Relaxed structures: SrCu2O3

Films of SrCu2O3 with (100) faces were cut to different thicknesses. Each has the bulk's composition, and bare surfaces. Indices refer to the conventional cell of the ordered crystal (Pmmn). The in-plane lattice was held at the bulk's, and all atoms relaxed.

SrCu2O3 (Pmmn), relaxed in PBE:
{"group": "Pmmn", "origin": 2, "cell": {"a": 3.986, "b": 11.542, "c": 3.577}, "sites": [["Cu", "4e", 0.25, 0.5848, 0.0029], ["O", "2b", 0.25, 0.75, 0.0093], ["O", "4e", 0.25, 0.0799, 0.9981], ["Sr", "2a", 0.25, 0.25, 0.496]]}

The (100) surface of SrCu2O3 (Pmmn), 4.0 Å film, relaxed in PBE:
12
Lattice="11.5424 0 0 0 3.5769 0 0 0 14.9927" pbc="T T F"
O 2.057 0 6.348
O 9.485 0 6.348
Sr 0 1.788 6.477
Cu 3.867 0 6.676
Cu 7.675 0 6.676
O 5.771 0 6.877
O 0 0 8.116
Cu 1.904 0 8.317
Cu 9.638 0 8.317
Sr 5.771 1.788 8.516
O 3.714 0 8.644
O 7.829 0 8.644

The (100) surface of SrCu2O3 (Pmmn), 4.0 Å film, relaxed in r2SCAN+D4:
12
Lattice="11.4376 0 0 0 3.4844 0 0 0 14.9927" pbc="T T F"
O 2.041 0 6.362
O 9.396 0 6.362
Sr 0 1.742 6.465
Cu 3.831 0 6.697
Cu 7.606 0 6.697
O 5.719 0 6.852
O 0 0 8.141
Cu 1.887 0 8.296
Cu 9.55 0 8.296
Sr 5.719 1.742 8.528
O 3.678 0 8.631
O 7.76 0 8.631

The (100) surface of SrCu2O3 (Pmmn), 6.0 Å film, relaxed in PBE:
18
Lattice="11.5424 0 0 0 3.5769 0 0 0 16.9855" pbc="T T F"
O 5.771 0.155 6.44
Cu 3.908 3.574 6.529
Cu 7.635 3.574 6.529
Sr 0 1.768 6.601
O 1.991 3.556 6.572
O 9.551 3.556 6.572
Sr 5.771 1.781 8.493
O 3.905 3.538 8.493
O 7.637 3.538 8.493
O 0 3.56 8.493
Cu 1.962 3.555 8.493
Cu 9.581 3.555 8.493
Sr 0 1.768 10.385
O 1.991 3.556 10.413
O 9.551 3.556 10.413
O 5.771 0.155 10.546
Cu 3.908 3.574 10.457
Cu 7.635 3.574 10.457

The (100) surface of SrCu2O3 (Pmmn), 6.0 Å film, relaxed in r2SCAN+D4 (doubtful):
18
Lattice="11.4376 0 0 0 3.4844 0 0 0 16.9855" pbc="T T F"
O 5.719 0.011 6.484
O 1.971 0 6.595
Cu 3.866 0.001 6.565
Cu 7.572 0.001 6.565
O 9.467 0 6.595
Sr 0 1.742 6.595
Cu 1.929 0 8.493
O 3.843 0 8.493
O 7.595 0 8.493
Cu 9.508 0 8.493
Sr 5.719 1.745 8.493
O 0 3.484 8.493
O 1.971 0 10.39
Cu 3.866 0.001 10.42
Cu 7.572 0.001 10.42
O 9.467 0 10.39
Sr 0 1.742 10.391
O 5.719 0.011 10.502

The (100) surface of SrCu2O3 (Pmmn), 8.0 Å film, relaxed in PBE:
24
Lattice="11.5424 0 0 0 3.5769 0 0 0 18.9782" pbc="T T F"
Cu 3.909 3.576 6.375
Cu 7.634 3.576 6.375
O 5.771 0 6.525
O 2.044 3.576 6.528
O 9.498 3.576 6.528
Sr 0 1.787 6.551
Sr 5.771 1.788 8.35
O 0 3.575 8.314
Cu 1.951 3.576 8.423
Cu 9.591 3.576 8.423
O 3.837 0 8.677
O 7.706 0 8.677
O 1.935 0 10.301
O 9.608 0 10.301
Cu 3.82 0.001 10.555
Cu 7.722 0.001 10.555
Sr 0 1.789 10.628
O 5.771 0.002 10.665
Sr 5.771 1.79 12.427
O 3.727 0.001 12.451
O 7.816 0.001 12.451
O 0 3.576 12.453
Cu 1.863 0.001 12.603
Cu 9.68 0.001 12.603

The (100) surface of SrCu2O3 (Pmmn), 8.0 Å film, relaxed in r2SCAN+D4:
24
Lattice="11.4376 0 0 0 3.4844 0 0 0 18.9782" pbc="T T F"
Cu 3.856 0 6.495
Cu 7.581 0 6.495
O 5.719 0.001 6.564
Sr 0 1.742 6.58
O 1.988 3.484 6.595
O 9.45 3.484 6.595
Sr 5.719 1.742 8.367
O 0 3.484 8.418
Cu 1.908 0 8.468
Cu 9.529 0 8.468
O 3.769 0 8.65
O 7.668 0 8.65
O 1.949 0 10.328
O 9.488 0 10.328
Cu 3.81 0 10.511
Cu 7.627 0 10.511
O 5.719 0 10.56
Sr 0 1.742 10.611
O 3.731 0 12.383
O 7.706 0 12.383
Sr 5.719 1.743 12.398
O 0 3.484 12.414
Cu 1.863 0 12.483
Cu 9.575 0 12.483
